Relaxed structures: FePtPdNi

In FePtPdNi, every Pt atom was replaced by Mn, Co or Rh. Each began in the structure of FePtPdNi, and the atoms and the lattice relaxed within its symmetry.

FeMnPdNi (Pmmm), held on the lattice of FePtPdNi, spin-polarized, relaxed in PBEsol (Quantum ESPRESSO):
{"group": "Pmmm", "cell": {"a": 3.616, "b": 3.793, "c": 3.811}, "sites": [["Fe", "1a", 0, 0, 0], ["Mn", "1f", 0.5, 0.5, 0], ["Ni", "1g", 0, 0.5, 0.5], ["Pd", "1d", 0.5, 0, 0.5]]}
